Relaxed structures: Hf2Ti2SSe7

Biaxial strain was applied to Hf2Ti2SSe7 in the (0001) plane. Positive strain is tensile. The atoms and the rest of the lattice relaxed, so that the only stress is the imposed one.

Hf2Ti2SSe7 (P3m1), relaxed in optB86b-vdW (VASP):
{"group": "P3m1", "cell": {"a": 3.617, "c": 24.148}, "sites": [["Hf", "1a", 0, 0, 0.0007], ["Hf", "1a", 0, 0, 0.7514], ["S", "1b", "1/3", "2/3", 0.8107], ["Se", "1b", "1/3", "2/3", 0.0684], ["Se", "1b", "1/3", "2/3", 0.3155], ["Se", "1b", "1/3", "2/3", 0.5605], ["Se", "1c", "2/3", "1/3", 0.1905], ["Se", "1c", "2/3", "1/3", 0.4355], ["Se", "1c", "2/3", "1/3", 0.6829], ["Se", "1c", "2/3", "1/3", 0.9331], ["Ti", "1a", 0, 0, 0.253], ["Ti", "1a", 0, 0, 0.498]]}

Hf2Ti2SSe7 (P3m1), relaxed in vdW-DF2 (SIESTA):
{"group": "P3m1", "cell": {"a": 3.797, "c": 25.394}, "sites": [["Hf", "1a", 0, 0, 0.7529], ["Hf", "1a", 0, 0, 0.9988], ["S", "1b", "1/3", "2/3", 0.8077], ["Se", "1b", "1/3", "2/3", 0.0623], ["Se", "1b", "1/3", "2/3", 0.3115], ["Se", "1b", "1/3", "2/3", 0.5593], ["Se", "1c", "2/3", "1/3", 0.1922], ["Se", "1c", "2/3", "1/3", 0.44], ["Se", "1c", "2/3", "1/3", 0.6883], ["Se", "1c", "2/3", "1/3", 0.9353], ["Ti", "1a", 0, 0, 0.2519], ["Ti", "1a", 0, 0, 0.4997]]}

Hf2Ti2SSe7 (P3m1), -1% biaxial strain in the (0001) plane, relaxed in r2SCAN+D3(BJ) (our DFT code):
{"group": "P3m1", "cell": {"a": 3.602, "c": 24.412}, "sites": [["Hf", "1a", 0, 0, 0.0005], ["Hf", "1a", 0, 0, 0.7516], ["S", "1b", "1/3", "2/3", 0.81], ["Se", "1b", "1/3", "2/3", 0.0669], ["Se", "1b", "1/3", "2/3", 0.3139], ["Se", "1b", "1/3", "2/3", 0.5592], ["Se", "1c", "2/3", "1/3", 0.1915], ["Se", "1c", "2/3", "1/3", 0.4368], ["Se", "1c", "2/3", "1/3", 0.6845], ["Se", "1c", "2/3", "1/3", 0.9342], ["Ti", "1a", 0, 0, 0.2528], ["Ti", "1a", 0, 0, 0.498]]}

Hf2Ti2SSe7 (P3m1), -1% biaxial strain in the (0001) plane, relaxed in rVV10 (our DFT code):
{"group": "P3m1", "cell": {"a": 3.643, "c": 24.486}, "sites": [["Hf", "1a", 0, 0, 0.0001], ["Hf", "1a", 0, 0, 0.7521], ["S", "1b", "1/3", "2/3", 0.811], ["Se", "1b", "1/3", "2/3", 0.0676], ["Se", "1b", "1/3", "2/3", 0.3148], ["Se", "1b", "1/3", "2/3", 0.5607], ["Se", "1c", "2/3", "1/3", 0.1902], ["Se", "1c", "2/3", "1/3", 0.4361], ["Se", "1c", "2/3", "1/3", 0.6837], ["Se", "1c", "2/3", "1/3", 0.9326], ["Ti", "1a", 0, 0, 0.2526], ["Ti", "1a", 0, 0, 0.4984]]}

Hf2Ti2SSe7 (P3m1), -1% biaxial strain in the (0001) plane, relaxed in vdW-DF2 (VASP):
{"group": "P3m1", "cell": {"a": 3.735, "c": 25.523}, "sites": [["Hf", "1a", 0, 0, 0.7529], ["Hf", "1a", 0, 0, 0.9994], ["S", "1b", "1/3", "2/3", 0.8085], ["Se", "1b", "1/3", "2/3", 0.0636], ["Se", "1b", "1/3", "2/3", 0.3117], ["Se", "1b", "1/3", "2/3", 0.5587], ["Se", "1c", "2/3", "1/3", 0.1923], ["Se", "1c", "2/3", "1/3", 0.4393], ["Se", "1c", "2/3", "1/3", 0.6876], ["Se", "1c", "2/3", "1/3", 0.9351], ["Ti", "1a", 0, 0, 0.2521], ["Ti", "1a", 0, 0, 0.4989]]}

Hf2Ti2SSe7 (P3m1), -1% biaxial strain in the (0001) plane, relaxed in HSE06+D3(BJ) (our DFT code):
{"group": "P3m1", "cell": {"a": 3.552, "c": 23.472}, "sites": [["Hf", "1a", 0, 0, 0.001], ["Hf", "1a", 0, 0, 0.7512], ["S", "1b", "1/3", "2/3", 0.8127], ["Se", "1b", "1/3", "2/3", 0.0706], ["Se", "1b", "1/3", "2/3", 0.3164], ["Se", "1b", "1/3", "2/3", 0.5614], ["Se", "1c", "2/3", "1/3", 0.1894], ["Se", "1c", "2/3", "1/3", 0.4343], ["Se", "1c", "2/3", "1/3", 0.6808], ["Se", "1c", "2/3", "1/3", 0.9315], ["Ti", "1a", 0, 0, 0.2529], ["Ti", "1a", 0, 0, 0.4979]]}

Hf2Ti2SSe7 (P3m1), +1% biaxial strain in the (0001) plane, relaxed in r2SCAN+D3(BJ) (our DFT code):
{"group": "P3m1", "cell": {"a": 3.675, "c": 24.152}, "sites": [["Hf", "1a", 0, 0, 0.0009], ["Hf", "1a", 0, 0, 0.7513], ["S", "1b", "1/3", "2/3", 0.8089], ["Se", "1b", "1/3", "2/3", 0.0667], ["Se", "1b", "1/3", "2/3", 0.3137], ["Se", "1b", "1/3", "2/3", 0.5582], ["Se", "1c", "2/3", "1/3", 0.1926], ["Se", "1c", "2/3", "1/3", 0.4371], ["Se", "1c", "2/3", "1/3", 0.6846], ["Se", "1c", "2/3", "1/3", 0.9351], ["Ti", "1a", 0, 0, 0.2532], ["Ti", "1a", 0, 0, 0.4977]]}

Hf2Ti2SSe7 (P3m1), +1% biaxial strain in the (0001) plane, relaxed in rVV10 (our DFT code):
{"group": "P3m1", "cell": {"a": 3.717, "c": 24.125}, "sites": [["Hf", "1a", 0, 0, 0.0006], ["Hf", "1a", 0, 0, 0.7517], ["S", "1b", "1/3", "2/3", 0.81], ["Se", "1b", "1/3", "2/3", 0.0678], ["Se", "1b", "1/3", "2/3", 0.315], ["Se", "1b", "1/3", "2/3", 0.5598], ["Se", "1c", "2/3", "1/3", 0.1912], ["Se", "1c", "2/3", "1/3", 0.436], ["Se", "1c", "2/3", "1/3", 0.6835], ["Se", "1c", "2/3", "1/3", 0.9334], ["Ti", "1a", 0, 0, 0.253], ["Ti", "1a", 0, 0, 0.498]]}

Hf2Ti2SSe7 (P3m1), +1% biaxial strain in the (0001) plane, relaxed in HSE06+D3(BJ) (our DFT code):
{"group": "P3m1", "cell": {"a": 3.624, "c": 23.278}, "sites": [["Hf", "1a", 0, 0, 0.0011], ["Hf", "1a", 0, 0, 0.751], ["S", "1b", "1/3", "2/3", 0.8116], ["Se", "1b", "1/3", "2/3", 0.0701], ["Se", "1b", "1/3", "2/3", 0.316], ["Se", "1b", "1/3", "2/3", 0.5605], ["Se", "1c", "2/3", "1/3", 0.1904], ["Se", "1c", "2/3", "1/3", 0.4349], ["Se", "1c", "2/3", "1/3", 0.6813], ["Se", "1c", "2/3", "1/3", 0.9323], ["Ti", "1a", 0, 0, 0.2532], ["Ti", "1a", 0, 0, 0.4977]]}

Hf2Ti2SSe7 (P3m1), +2% biaxial strain in the (0001) plane, relaxed in r2SCAN+D3(BJ) (our DFT code):
{"group": "P3m1", "cell": {"a": 3.712, "c": 24.023}, "sites": [["Hf", "1a", 0, 0, 0.001], ["Hf", "1a", 0, 0, 0.7512], ["S", "1b", "1/3", "2/3", 0.8084], ["Se", "1b", "1/3", "2/3", 0.0665], ["Se", "1b", "1/3", "2/3", 0.3136], ["Se", "1b", "1/3", "2/3", 0.5578], ["Se", "1c", "2/3", "1/3", 0.1931], ["Se", "1c", "2/3", "1/3", 0.4373], ["Se", "1c", "2/3", "1/3", 0.6847], ["Se", "1c", "2/3", "1/3", 0.9355], ["Ti", "1a", 0, 0, 0.2533], ["Ti", "1a", 0, 0, 0.4976]]}

Hf2Ti2SSe7 (P3m1), +2% biaxial strain in the (0001) plane, relaxed in rVV10 (our DFT code):
{"group": "P3m1", "cell": {"a": 3.754, "c": 23.962}, "sites": [["Hf", "1a", 0, 0, 0.0007], ["Hf", "1a", 0, 0, 0.7516], ["S", "1b", "1/3", "2/3", 0.8095], ["Se", "1b", "1/3", "2/3", 0.0677], ["Se", "1b", "1/3", "2/3", 0.3149], ["Se", "1b", "1/3", "2/3", 0.5594], ["Se", "1c", "2/3", "1/3", 0.1917], ["Se", "1c", "2/3", "1/3", 0.4361], ["Se", "1c", "2/3", "1/3", 0.6835], ["Se", "1c", "2/3", "1/3", 0.9338], ["Ti", "1a", 0, 0, 0.2532], ["Ti", "1a", 0, 0, 0.4978]]}

Hf2Ti2SSe7 (P3m1), +2% biaxial strain in the (0001) plane, relaxed in optB86b-vdW (VASP):
{"group": "P3m1", "cell": {"a": 3.69, "c": 23.826}, "sites": [["Hf", "1a", 0, 0, 0.0012], ["Hf", "1a", 0, 0, 0.7511], ["S", "1b", "1/3", "2/3", 0.8096], ["Se", "1b", "1/3", "2/3", 0.0684], ["Se", "1b", "1/3", "2/3", 0.3156], ["Se", "1b", "1/3", "2/3", 0.5594], ["Se", "1c", "2/3", "1/3", 0.1916], ["Se", "1c", "2/3", "1/3", 0.4354], ["Se", "1c", "2/3", "1/3", 0.6828], ["Se", "1c", "2/3", "1/3", 0.934], ["Ti", "1a", 0, 0, 0.2535], ["Ti", "1a", 0, 0, 0.4975]]}

Hf2Ti2SSe7 (P3m1), +2% biaxial strain in the (0001) plane, relaxed in vdW-DF2 (VASP):
{"group": "P3m1", "cell": {"a": 3.848, "c": 25.018}, "sites": [["Hf", "1a", 0, 0, 0.7525], ["Hf", "1a", 0, 0, 0.9999], ["S", "1b", "1/3", "2/3", 0.807], ["Se", "1b", "1/3", "2/3", 0.0635], ["Se", "1b", "1/3", "2/3", 0.3118], ["Se", "1b", "1/3", "2/3", 0.5573], ["Se", "1c", "2/3", "1/3", 0.1937], ["Se", "1c", "2/3", "1/3", 0.4393], ["Se", "1c", "2/3", "1/3", 0.6877], ["Se", "1c", "2/3", "1/3", 0.9362], ["Ti", "1a", 0, 0, 0.2527], ["Ti", "1a", 0, 0, 0.4984]]}

Hf2Ti2SSe7 (P3m1), +2% biaxial strain in the (0001) plane, relaxed in HSE06+D3(BJ) (our DFT code):
{"group": "P3m1", "cell": {"a": 3.66, "c": 23.177}, "sites": [["Hf", "1a", 0, 0, 0.0012], ["Hf", "1a", 0, 0, 0.751], ["S", "1b", "1/3", "2/3", 0.8111], ["Se", "1b", "1/3", "2/3", 0.0698], ["Se", "1b", "1/3", "2/3", 0.3158], ["Se", "1b", "1/3", "2/3", 0.5601], ["Se", "1c", "2/3", "1/3", 0.1908], ["Se", "1c", "2/3", "1/3", 0.4351], ["Se", "1c", "2/3", "1/3", 0.6815], ["Se", "1c", "2/3", "1/3", 0.9327], ["Ti", "1a", 0, 0, 0.2533], ["Ti", "1a", 0, 0, 0.4976]]}

Hf2Ti2SSe7 (P3m1), +2% biaxial strain in the (0001) plane, other dimensions held, relaxed in r2SCAN+D3(BJ) (our DFT code):
{"group": "P3m1", "cell": {"a": 3.712, "c": 24.286}, "sites": [["Hf", "1a", 0, 0, 0.001], ["Hf", "1a", 0, 0, 0.7511], ["S", "1b", "1/3", "2/3", 0.8078], ["Se", "1b", "1/3", "2/3", 0.0659], ["Se", "1b", "1/3", "2/3", 0.3131], ["Se", "1b", "1/3", "2/3", 0.5573], ["Se", "1c", "2/3", "1/3", 0.1936], ["Se", "1c", "2/3", "1/3", 0.4379], ["Se", "1c", "2/3", "1/3", 0.6853], ["Se", "1c", "2/3", "1/3", 0.9361], ["Ti", "1a", 0, 0, 0.2533], ["Ti", "1a", 0, 0, 0.4976]]}

Hf2Ti2SSe7 (P3m1), +2% biaxial strain in the (0001) plane, other dimensions held, relaxed in rVV10 (our DFT code):
{"group": "P3m1", "cell": {"a": 3.754, "c": 24.305}, "sites": [["Hf", "1a", 0, 0, 0.0007], ["Hf", "1a", 0, 0, 0.7516], ["S", "1b", "1/3", "2/3", 0.8088], ["Se", "1b", "1/3", "2/3", 0.0669], ["Se", "1b", "1/3", "2/3", 0.3142], ["Se", "1b", "1/3", "2/3", 0.5587], ["Se", "1c", "2/3", "1/3", 0.1923], ["Se", "1c", "2/3", "1/3", 0.4368], ["Se", "1c", "2/3", "1/3", 0.6844], ["Se", "1c", "2/3", "1/3", 0.9346], ["Ti", "1a", 0, 0, 0.2532], ["Ti", "1a", 0, 0, 0.4978]]}

Hf2Ti2SSe7 (P3m1), +2% biaxial strain in the (0001) plane, other dimensions held, relaxed in vdW-DF2 (VASP):
{"group": "P3m1", "cell": {"a": 3.848, "c": 25.352}, "sites": [["Hf", "1a", 0, 0, 0.7526], ["Hf", "1a", 0, 0, 0.9997], ["S", "1b", "1/3", "2/3", 0.8065], ["Se", "1b", "1/3", "2/3", 0.0627], ["Se", "1b", "1/3", "2/3", 0.3109], ["Se", "1b", "1/3", "2/3", 0.5569], ["Se", "1c", "2/3", "1/3", 0.1942], ["Se", "1c", "2/3", "1/3", 0.4402], ["Se", "1c", "2/3", "1/3", 0.6885], ["Se", "1c", "2/3", "1/3", 0.9368], ["Ti", "1a", 0, 0, 0.2526], ["Ti", "1a", 0, 0, 0.4985]]}

Hf2Ti2SSe7 (P3m1), +2% biaxial strain in the (0001) plane, other dimensions held, relaxed in HSE06+D3(BJ) (our DFT code):
{"group": "P3m1", "cell": {"a": 3.66, "c": 23.375}, "sites": [["Hf", "1a", 0, 0, 0.0012], ["Hf", "1a", 0, 0, 0.751], ["S", "1b", "1/3", "2/3", 0.8107], ["Se", "1b", "1/3", "2/3", 0.0693], ["Se", "1b", "1/3", "2/3", 0.3153], ["Se", "1b", "1/3", "2/3", 0.5597], ["Se", "1c", "2/3", "1/3", 0.1912], ["Se", "1c", "2/3", "1/3", 0.4356], ["Se", "1c", "2/3", "1/3", 0.6821], ["Se", "1c", "2/3", "1/3", 0.9331], ["Ti", "1a", 0, 0, 0.2532], ["Ti", "1a", 0, 0, 0.4977]]}
